Computed properties of TiPt3Al8 (C222)

This crystal was built from TiCu3Al8 (C222; itself made from Al2Cu by substitution) by replacing Cu by Pt.

How was it computed?
Structure relaxed by PBEsol in the program VASP. Relaxed separately: the machine-learned potential PET-OMat-S.

Computing times, on virtual CPUs of a shared server
Method | k-points | One run
PBEsol (VASP) | 7×7×4 | not given
r2SCAN (GPAW) | 7×7×4 | 5.2 min on 8 CPUs
PET-OMat-S | n/a | under 1 s on 1 CPU
One run is the wall time to compute the 12-atom cell from scratch, at fixed geometry with those k-points, plus any analysis of its bands, orbitals and charges, which differs between methods.

A machine-learned potential finds that this structure, once disturbed, distorts and gains at least 77 meV per atom. The density of states is a broadened average over interpolated bands, and can be 20% or more from the value at the Fermi level itself.

Where are the atoms?
The crystal is orthorhombic (C222). Its primitive cell in POSCAR format:
TiPt3Al8
1.0
2.6343 -4.3763 0
2.6343 4.3763 0
0 0 8.577
Al Ti Pt
8 1 3
Direct
0.6652 0.8441 0.7545
0 0.5 0.5751
0 0.5 0.9136
0.3348 0.1559 0.7545
0.1559 0.3348 0.2455
0.5 0 0.0864
0.5 0 0.4249
0.8441 0.6652 0.2455
0.5 0.5 0.5
0.5 0.5 0
0 0 0
0 0 0.5

What is known of its stability?
At 0 K, PET-OMat-S finds it unstable, with imaginary vibration at the zone centre (down to 47i cm⁻¹).

What does the calculation predict?
Property | PBEsol | PET-OMat-S
Formation energy (eV/atom) | −0.501 | −0.499
Volume per atom (Å³) | 16.48 | 16.99
Density of states within 0.4 eV of E_F (states/eV per atom) | 0.48 | n/a

It has no band gap in PBEsol.